Relaxed structures: FeCoMn2

Films of FeCoMn2 with (110) faces were cut to different thicknesses. Each has the bulk's composition, and bare surfaces. The in-plane lattice was held at the bulk's, and all atoms relaxed.

The (110) surface of FeCoMn2 (F-43m), 4.0 Å film, spin-polarized, relaxed in PBE:
8
Lattice="5.6731 0 0 0 4.0115 0 0 0 15.0058" pbc="T T F"
Mn 1.624 0 6.069
Mn 5.514 2.006 6.307
Co 4.086 0 6.7
Fe 2.958 2.006 6.836
Fe 0.121 0 8.17
Co 1.25 2.006 8.306
Mn 2.678 0 8.699
Mn 4.461 2.006 8.937
